Relaxed structures: TiTa3W2N6

The amount of P in TiTa3W2N6 was varied, by putting it in place of one N atom (site 4 of 6) in cells of 36 and 12 atoms. In each cell the atoms and the lattice relaxed.

TiTa3W2N6 (P3m1), spin-polarized, relaxed in WC (GPAW):
{"group": "P3m1", "cell": {"a": 2.904, "c": 16.975}, "sites": [["N", "1c", "2/3", "1/3", 0.1667], ["N", "1c", "2/3", "1/3", 0.3361], ["N", "1c", "2/3", "1/3", 0.5009], ["N", "1c", "2/3", "1/3", 0.6648], ["N", "1c", "2/3", "1/3", 0.8335], ["N", "1c", "2/3", "1/3", 0.9979], ["Ta", "1a", 0, 0, 0.0798], ["Ta", "1a", 0, 0, 0.2501], ["Ta", "1a", 0, 0, 0.7522], ["Ti", "1a", 0, 0, 0.9162], ["W", "1a", 0, 0, 0.4185], ["W", "1a", 0, 0, 0.5834]]}

P substituting for N (site 4 of 6) in TiTa3W2N6 (P3m1), 5.56% P, spin-polarized, relaxed in r2SCAN (VASP):
{"group": "P31m", "cell": {"a": 5.088, "c": 17.235}, "sites": [["N", "1a", 0, 0, 0.1647], ["N", "1a", 0, 0, 0.3278], ["N", "1a", 0, 0, 0.6687], ["N", "1a", 0, 0, 0.835], ["N", "1a", 0, 0, 0.998], ["N", "2b", "1/3", "2/3", 0.1643], ["N", "2b", "1/3", "2/3", 0.3303], ["N", "2b", "1/3", "2/3", 0.504], ["N", "2b", "1/3", "2/3", 0.6707], ["N", "2b", "1/3", "2/3", 0.8353], ["N", "2b", "1/3", "2/3", 0.9981], ["P", "1a", 0, 0, 0.498], ["Ta", "3c", 0, 0.3311, 0.2469], ["Ta", "3c", 0, 0.3322, 0.7551], ["Ta", "3c", 0, 0.3335, 0.0789], ["Ti", "3c", 0, 0.3335, 0.9174], ["W", "3c", 0, 0.3509, 0.5885], ["W", "3c", 0, 0.3685, 0.414]]}

P substituting for N (site 4 of 6) in TiTa3W2N6 (P3m1), 5.56% P, spin-polarized, relaxed in PBEsol (Quantum ESPRESSO):
{"group": "P31m", "cell": {"a": 5.056, "c": 17.112}, "sites": [["N", "1a", 0, 0, 0.0021], ["N", "1a", 0, 0, 0.1645], ["N", "1a", 0, 0, 0.3304], ["N", "1a", 0, 0, 0.6715], ["N", "1a", 0, 0, 0.8356], ["N", "2b", "1/3", "2/3", 0.0021], ["N", "2b", "1/3", "2/3", 0.1642], ["N", "2b", "1/3", "2/3", 0.3287], ["N", "2b", "1/3", "2/3", 0.4972], ["N", "2b", "1/3", "2/3", 0.6701], ["N", "2b", "1/3", "2/3", 0.8361], ["P", "1a", 0, 0, 0.5009], ["Ta", "3c", 0, 0.6665, 0.9213], ["Ta", "3c", 0, 0.6682, 0.2446], ["Ta", "3c", 0, 0.6687, 0.7532], ["Ti", "3c", 0, 0.6665, 0.0827], ["W", "3c", 0, 0.6338, 0.5863], ["W", "3c", 0, 0.6451, 0.4113]]}

P substituting for N (site 4 of 6) in TiTa3W2N6 (P3m1), 16.7% P, spin-polarized, relaxed in r2SCAN (VASP):
12
Lattice="2.9606 0 0 -1.4803 2.564 0 0 0 17.5885" pbc="T T T"
Ta 0 0 1.358
N 1.48 0.855 2.823
Ta 0 0 4.247
N 1.48 0.855 5.666
W 0 0 7.096
P 1.48 0.855 8.81
W 0 0 10.523
N 1.48 0.855 11.941
Ta 0 0 13.376
N 1.48 0.855 14.76
Ti 0 0 16.168
N 1.48 0.855 17.558

P substituting for N (site 4 of 6) in TiTa3W2N6 (P3m1), 16.7% P, spin-polarized, relaxed in PBEsol (Quantum ESPRESSO):
12
Lattice="2.9355 0 0 -1.4677 2.5422 0 0 0 17.5402" pbc="T T T"
Ta 0 0 1.343
N 1.468 0.847 2.798
Ta 0 0 4.215
N 1.468 0.847 5.632
W 0 0 7.043
P 1.468 0.847 8.786
W 0 0 10.529
N 1.468 0.847 11.93
Ta 0 0 13.362
N 1.468 0.847 14.737
Ti 0 0 16.13
N 1.468 0.847 17.505

P substituting for N (site 4 of 6) in TiTa3W2N6 (P3m1), 16.7% P, spin-polarized, relaxed in WC (GPAW):
12
Lattice="2.9423 0 0 -1.4712 2.5481 0 0 0 17.5788" pbc="T T T"
Ta 0 0 1.348
N 1.471 0.849 2.806
Ta 0 0 4.226
N 1.471 0.849 5.649
W 0 0 7.058
P 1.471 0.849 8.805
W 0 0 10.553
N 1.471 0.849 11.95
Ta 0 0 13.39
N 1.471 0.849 14.767
Ti 0 0 16.165
N 1.471 0.849 17.545
